Crystal record: CaZnTe2 (P-31m)

CaZnTe2 was derived from MgTe (P63/mmc) by replacing Mg by Ca, then replacing 50% of the Ca by Zn in an ordered pattern.

r2SCAN: meta-GGA DFT (our DFT code), gave the structure
PBEsol: plane-wave DFT (VASP), relaxed for itself
PET-OMat-S: machine-learned potential, relaxed for itself
TM: meta-GGA DFT (VASP), relaxed for itself

Computing times, on virtual CPUs of a shared AMD EPYC server
Method | k-points | One run
r2SCAN (our DFT code) | 4×5×5 | 90 s on 1 CPU
r2SCAN (VASP) | 4×5×5 | not given
PBEsol (VASP) | 4×5×5 | not given
TM (VASP) | 4×5×5 | not given
r2SCAN+SOC (our DFT code) | 4×5×5 | 96 s on 4 CPUs
HSE06 (our DFT code) | 4×5×5 | 50 s on 8 CPUs
HSE12 (our DFT code) | 4×5×5 | 52 s on 8 CPUs
PET-OMat-S | n/a | under 1 s on 1 CPU
One run is the wall time to compute the 12-atom cell from scratch, at fixed geometry with those k-points, plus any analysis of its bands, orbitals and charges, which differs between methods.

A machine-learned potential finds that this structure, once disturbed, distorts and gains at least 95 meV per atom. TM is Tao and Mo's meta-GGA, which comes from an expansion of the density matrix.

Method | Formation energy (eV/atom) | Volume per atom (Å³)
r2SCAN | −0.961 | 28.51
PBEsol | −0.787 | 27.48
PET-OMat-S | −0.808 | 29.11
TM | −0.800 | 27.61

It has no band gap in r2SCAN. It has none in HSE06 or HSE12 either.

At 0 K, local-orbital AM05 in the program SIESTA finds it unstable, with imaginary vibration at the zone centre (down to 62i cm⁻¹).

The crystal is trigonal (P-31m). Its primitive cell in extended XYZ format, in Å:
12
Lattice="0 0 7.0836 0 7.4681 0 -6.4676 -3.734 0" pbc="T T T"
Zn 0 0 0
Zn -4.312 0 0
Zn -2.156 3.734 3.542
Ca -2.156 3.734 0
Ca 0 0 3.542
Ca -4.312 0 3.542
Te -6.424 -1.27 1.674
Te -4.355 2.464 1.674
Te -2.156 -1.195 1.674
Te -4.355 -2.464 5.409
Te -2.156 1.195 5.409
Te -6.424 1.27 5.409